Relaxed structures: TiS2

Sheets with different numbers of (0001) layers were taken from layered TiS2, stacked as in the bulk. Each sheet stands free in vacuum, and its atoms and in-plane lattice relaxed.

TiS2 (P63/mmc), relaxed in PBE+D3(BJ) (GPAW):
{"group": "P6_3/mmc", "cell": {"a": 3.309, "c": 11.58}, "sites": [["S", "4f", "1/3", "2/3", 0.1206], ["Ti", "2d", "1/3", "2/3", 0.75]]}

A sheet of TiS2 (P63/mmc), 1 layer, relaxed in PBE+D3(BJ) (GPAW):
3
Lattice="3.3049 0 0 -1.6525 2.8621 0 0 0 15.9993" pbc="T T F"
S 0 1.908 6.486
Ti 1.652 0.954 8
S 0 1.908 9.513

A sheet of TiS2 (P63/mmc), 2 layers, relaxed in PBE+D3(BJ) (GPAW):
6
Lattice="3.3027 0 0 -1.6514 2.8602 0 0 0 21.7955" pbc="T T F"
S 0 1.907 6.411
Ti 1.651 0.953 7.926
S 0 1.907 9.434
S 1.651 0.953 12.362
Ti 0 1.907 13.87
S 1.651 0.953 15.385

A sheet of TiS2 (P63/mmc), 3 layers, relaxed in PBE+D3(BJ) (GPAW):
9
Lattice="3.3031 0 0 -1.6515 2.8605 0 0 0 27.5916" pbc="T T F"
S 0 1.907 6.367
Ti 1.652 0.954 7.881
S 0 1.907 9.389
S 1.652 0.954 12.289
Ti 0 1.907 13.796
S 1.652 0.954 15.303
S 0 1.907 18.203
Ti 1.652 0.954 19.711
S 0 1.907 21.224
